AgBSeS (Cc)

This crystal was derived from AgBS2 (C2/c) by replacing 50% of the S by Se in an ordered pattern.

How was it computed?
r2SCAN: meta-GGA DFT (our DFT code), gave the structure
G0W0@PBEsol: many-body GW (VASP), at the r2SCAN geometry

Computing times, on virtual CPUs of a shared AMD EPYC server
Method | k-points | One run
r2SCAN (our DFT code) | 5×5×5 | 76 s on 1 CPU
PBEsol0 (VASP) | 3×3×3 | not given
HSE06 (VASP) | 3×3×3 | not given
G0W0@PBEsol (VASP) | 3×3×3 | not given
evGW0@PBEsol (VASP) | 3×3×3 | not given
RPA@r2SCAN (VASP) | n/a | not given
One run is the wall time to compute the 8-atom cell from scratch, at fixed geometry with those k-points, plus any analysis of its bands, orbitals and charges, which differs between methods. Semilocal runs correct the energies, forces and stresses of PBEsol0 (VASP) and HSE06 (VASP) for a coarse k-mesh, and a single run's time leaves them out. The RPA's time for a cell covers about twenty starts of its program, on the primitive cell and several k-meshes, which count as one run.

The G0W0@PBEsol k-mesh misses a band edge, which was reached by a step of 0.31 eV along the r2SCAN bands. The formation energy's elemental references include the S8 molecule.

Where are the atoms?
The crystal is monoclinic (Cc). Its primitive cell in extended XYZ format, in Å:
8
Lattice="6.0455 -0.0412 -0.0215 -0.9992 5.9625 -0.0215 -1.6294 -1.9119 4.7241" pbc="T T T"
B 2.133 2.419 1.125
B 1.235 1.533 3.487
Se 3.179 1.923 2.846
Se 2.21 4.4 0.484
S 0.405 1.958 1.823
S 1.054 -0.246 4.185
Ag 5.093 -0.019 1.207
Ag -1.641 4.069 3.569

What is known of its stability?
At 0 K, r2SCAN finds no imaginary vibration at the zone centre. The RPA's numerical error is about 5 meV per atom in a crystal with a clear gap and 15 in one without, or at times three times that, so it doesn't resolve smaller differences. In RPA@r2SCAN (VASP), at the r2SCAN geometry, this crystal's formation energy from the elements is −0.258 eV/atom, and its energy of mixing from AgBS2 and AgBSe2 in the C2/c structure is 2.8 meV/atom.

What does the calculation predict?
Method | Band gap (eV) | Formation energy (eV/atom) | Volume per atom (Å³) | Mean static permittivity
r2SCAN | 1.76 | −0.221 | 21.20 | 9.3
G0W0@PBEsol | 2.34 | n/a | n/a | n/a

In r2SCAN the gap is indirect; the valence edge is mainly Se p, S p and Ag d. The self-consistent evGW0@PBEsol in the program VASP gives a band gap of 2.47 eV. LDA in the program GPAW disagrees on the volume per atom, giving 18.89 Å³. The hybrid HSE06 in the program VASP disagrees on the volume per atom, giving 23.44 Å³. AM05 in the program VASP has no result, as it relaxes the crystal to another structure. Local-orbital LDA in the program SIESTA has no result, as its relaxation didn't settle in 14 steps.